Relaxed structures: W2MoSi6

Biaxial strain was applied to W2MoSi6 in the (001) plane. Positive strain is tensile. Indices refer to the conventional cell of the ordered crystal (C2/m). On the tetragonal axes of the simpler crystal in which Mo and W aren't told apart, (001) is of the type {101}. The atoms and the rest of the lattice relaxed, so that the only stress is the imposed one.

W2MoSi6 (C2/m), relaxed in PBEsol (GPAW):
{"group": "C2/m", "cell": {"a": 8.455, "b": 3.205, "c": 9.607, "beta": 112.26}, "sites": [["Mo", "2a", 0, 0, 0], ["Si", "4i", 0.165, 0.5, 0.8887], ["Si", "4i", 0.1651, 0.5, 0.2209], ["Si", "4i", 0.1654, 0.5, 0.5555], ["W", "4i", 0, 0, 0.6669]]}

W2MoSi6 (C2/m), -0.75% biaxial strain in the (001) plane, relaxed in PBEsol (GPAW):
{"group": "C2/m", "cell": {"a": 8.392, "b": 3.181, "c": 9.629, "beta": 112.05}, "sites": [["Mo", "2a", 0, 0, 0], ["Si", "4i", 0.1652, 0.5, 0.8887], ["Si", "4i", 0.1653, 0.5, 0.2208], ["Si", "4i", 0.1655, 0.5, 0.5555], ["W", "4i", 0, 0, 0.6669]]}

W2MoSi6 (C2/m), +0.75% biaxial strain in the (001) plane, relaxed in PBEsol (GPAW):
{"group": "C2/m", "cell": {"a": 8.518, "b": 3.229, "c": 9.587, "beta": 112.46}, "sites": [["Mo", "2a", 0, 0, 0], ["Si", "4i", 0.1648, 0.5, 0.8887], ["Si", "4i", 0.165, 0.5, 0.221], ["Si", "4i", 0.1652, 0.5, 0.5556], ["W", "4i", 0, 0, 0.6669]]}

W2MoSi6 (C2/m), +1.5% biaxial strain in the (001) plane, relaxed in PBEsol (GPAW):
{"group": "C2/m", "cell": {"a": 8.582, "b": 3.253, "c": 9.568, "beta": 112.65}, "sites": [["Mo", "2a", 0, 0, 0], ["Si", "4i", 0.1646, 0.5, 0.8888], ["Si", "4i", 0.1648, 0.5, 0.221], ["Si", "4i", 0.165, 0.5, 0.5556], ["W", "4i", 0, 0, 0.6669]]}

W2MoSi6 (C2/m), +1.5% biaxial strain in the (001) plane, other dimensions held, relaxed in PBEsol (GPAW):
{"group": "C2/m", "cell": {"a": 8.582, "b": 3.253, "c": 9.628, "beta": 112.56}, "sites": [["Mo", "2a", 0, 0, 0], ["Si", "4i", 0.1645, 0.5, 0.8886], ["Si", "4i", 0.1647, 0.5, 0.2209], ["Si", "4i", 0.1649, 0.5, 0.5555], ["W", "4i", 0, 0, 0.6669]]}
